Relaxed structures: Ag8SnSe6

In Ag8SnSe6, one Ag atom in 16 (site 3 of 5) was replaced by Co, Zn or Cd. All runs used one cell of 30 atoms, in which the atoms and the lattice relaxed.

Co substituting for Ag (site 3 of 5) in Ag8SnSe6 (Pmn21), 1 in 16, spin-polarized, relaxed in PBE:
30
Lattice="0.0343 -7.8486 0.0082 -8.0618 0.0347 -0.0099 -0.0136 0.0117 -11.1691" pbc="T T T"
Ag -4.144 -2.294 -10.742
Se -6.044 -5.901 -9.967
Se -1.799 -5.868 -9.861
Ag -6.573 -0.887 -9.744
Ag -1.754 -0.894 -9.65
Ag -5.644 -3.679 -8.494
Ag -2.514 -3.642 -8.466
Se -4.134 -1.461 -8.301
Se -8.043 -0.042 -7.461
Se -0.017 -3.965 -7.226
Ag -5.794 -6.514 -7.132
Ag -2.128 -6.504 -7.094
Ag -4.046 -2.899 -5.996
Se -3.975 -5.532 -5.618
Sn -0.009 -1.939 -5.649
Ag -7.96 -5.508 -5.188
Se -5.925 -1.876 -4.282
Se -2.168 -1.848 -4.222
Ag -5.599 -6.926 -4.049
Ag -2.276 -6.879 -4.046
Ag -1.36 -4.168 -2.881
Ag -6.408 -4.127 -2.908
Se -7.947 -6.33 -2.707
Se -3.903 -0.06 -1.829
Se -3.916 -3.76 -1.711
Co -2.2 -1.813 -1.72
Ag -6.317 -1.073 -1.504
Ag -7.926 -4.753 -0.369
Se -0.295 -2.154 -0.329
Sn -3.854 -5.879 -0.172

Zn substituting for Ag (site 3 of 5) in Ag8SnSe6 (Pmn21), 1 in 16, relaxed in PBE:
30
Lattice="-0.0209 -7.9402 0.0422 -7.9757 -0.0214 0.0157 0.0213 0.0601 -11.2885" pbc="T T T"
Ag -3.966 -2.386 -10.77
Se -6.157 -5.946 -10.153
Se -1.83 -5.906 -9.891
Ag -6.466 -0.883 -9.807
Ag -1.605 -0.878 -9.444
Ag -5.639 -3.753 -8.609
Ag -2.449 -3.717 -8.444
Se -4.079 -1.529 -8.336
Ag -5.435 -6.726 -7.689
Se -7.954 -7.887 -7.309
Se 0.003 -4.007 -7.209
Ag -2.316 -6.576 -7.149
Ag -4.102 -3.074 -6.077
Sn -7.883 -1.94 -5.712
Se -4.244 -5.693 -5.632
Ag -7.934 -5.754 -5.214
Se -2.033 -1.952 -4.255
Se -5.785 -1.95 -4.24
Ag -2.457 -6.896 -4.147
Ag -5.616 -7.086 -3.794
Ag -1.564 -4.269 -3.009
Ag -6.426 -4.229 -2.88
Se -0.098 -6.512 -2.654
Zn -1.399 -0.792 -2.087
Se -3.821 -0.059 -1.713
Se -3.958 -3.908 -1.634
Ag -6.04 -1.507 -1.429
Ag -0.158 -4.734 -0.478
Se -0.322 -2.053 -0.271
Sn -3.926 -5.954 -0.088

Cd substituting for Ag (site 3 of 5) in Ag8SnSe6 (Pmn21), 1 in 16, relaxed in PBE:
30
Lattice="-0.0017 -7.9486 0.0703 -7.9975 -0.0018 0.005 0.0063 0.1002 -11.4309" pbc="T T T"
Ag -3.936 -2.399 -10.8
Se -6.182 -5.898 -10.262
Se -1.881 -5.912 -10.055
Ag -6.404 -0.842 -9.823
Ag -1.642 -0.809 -9.517
Ag -5.632 -3.743 -8.68
Ag -2.476 -3.753 -8.518
Se -4.069 -1.518 -8.386
Ag -5.395 -6.674 -7.821
Se -7.936 -7.849 -7.379
Ag -2.294 -6.591 -7.265
Se -0.004 -4.002 -7.338
Ag -4.153 -3.049 -6.106
Sn -7.93 -1.925 -5.84
Se -4.208 -5.683 -5.746
Ag -7.951 -5.713 -5.349
Se -2.104 -1.935 -4.448
Se -5.882 -1.906 -4.299
Ag -2.419 -6.89 -4.24
Ag -5.625 -7.017 -3.925
Ag -1.605 -4.182 -3.047
Ag -6.457 -4.116 -2.865
Se -0.054 -6.366 -2.768
Cd -1.361 -0.83 -2.012
Se -3.979 -7.913 -1.794
Se -3.957 -3.829 -1.593
Ag -6.008 -1.545 -1.3
Ag -0.172 -4.792 -0.482
Sn -3.97 -5.946 -0.115
Se -0.213 -2.148 -0.043
